Crystal record: CdPbSn (Fmmm)

CdPbSn was modelled from AgPbSn (Fmmm; itself made from AuPb2 by substitution) by replacing Ag by Cd.

VASP relaxed the cell in r2SCAN, with PBE PAW potentials (Cd, Sn_d, Pb_d), a 450 eV cutoff, Gaussian smearing of 0.1 eV. A copy was also relaxed with PBEsol (GPAW) and the machine-learned potential MACE-MPA-0.

Computing times, on virtual CPUs of a shared server
Method | k-points | One run
r2SCAN (VASP) | 9×9×9 | not given
r2SCAN (GPAW) | 9×9×9 | 12 min on 8 CPUs
PBEsol (GPAW) | 9×9×9 | 5.1 min on 8 CPUs
r2SCAN+rVV10 (VASP) | 9×9×9 | not given
MACE-MPA-0 | n/a | under 1 s on 1 CPU
One run is the wall time to compute the 6-atom cell from scratch, at fixed geometry with those k-points, plus any analysis of its bands, orbitals and charges, which differs between methods.

A machine-learned potential finds that this structure, once disturbed, distorts and gains at least 10 meV per atom. The density of states is a broadened average over interpolated bands, and can be 20% or more from the value at the Fermi level itself.

{"space_group": "Fmmm (No. 69)", "abc_angstrom": [5.861, 10.346, 10.874], "angles": [90, 90, 90], "sites": [["Cd", "8f", 0.25, 0.25, 0.25], ["Sn", "8i", 0, 0, 0.3533], ["Pb", "8h", 0, 0.1568, 0]]}

At 0 K, local-orbital LDA in the program SIESTA finds a vibration that is very soft or unstable. In r2SCAN it is unstable against its elements.

Property | r2SCAN | PBEsol | MACE-MPA-0
Formation energy (eV/atom) | 0.113 | 0.046 | 0.052
Volume per atom (Å³) | 27.47 | 26.33 | 28.22
Density of states at E_F (states/eV per atom) | 0.42 | 0.42 | n/a
Highest phonon at Γ (cm⁻¹) | n/a | n/a | 142

It has no band gap in r2SCAN, and the states at the Fermi level are mainly Sn p and Pb p.